Relaxed structures: WMo6

Biaxial strain was applied to WMo6 in the (0001) plane. Positive strain is tensile. Indices refer to the conventional cell of the ordered crystal (R-3). On the cubic axes of the simpler crystal in which Mo and W aren't told apart, (0001) is of the type {111}. The atoms and the rest of the lattice relaxed, so that the only stress is the imposed one.

WMo6 (R-3), -1% biaxial strain in the (0001) plane, relaxed in PBEsol (VASP):
{"group": "R-3", "cell": {"a": 11.613, "c": 2.745}, "sites": [["Mo", "18f", 0.0476, 0.2382, 0.1654], ["W", "3b", 0, 0, 0.5]]}

WMo6 (R-3), -2% biaxial strain in the (0001) plane, relaxed in PBEsol (VASP):
{"group": "R-3", "cell": {"a": 11.495, "c": 2.774}, "sites": [["Mo", "18f", 0.0476, 0.2383, 0.1654], ["W", "3b", 0, 0, 0.5]]}

WMo6 (R-3), -3% biaxial strain in the (0001) plane, relaxed in PBEsol (VASP):
{"group": "R-3", "cell": {"a": 11.378, "c": 2.805}, "sites": [["Mo", "18f", 0.0477, 0.8093, 0.1655], ["W", "3b", 0, 0, 0.5]]}

WMo6 (R-3), -3% biaxial strain in the (0001) plane, other dimensions held, relaxed in PBEsol (VASP):
{"group": "R-3", "cell": {"a": 11.378, "c": 2.716}, "sites": [["Mo", "18f", 0.0477, 0.8093, 0.1653], ["W", "3b", 0, 0, 0.5]]}
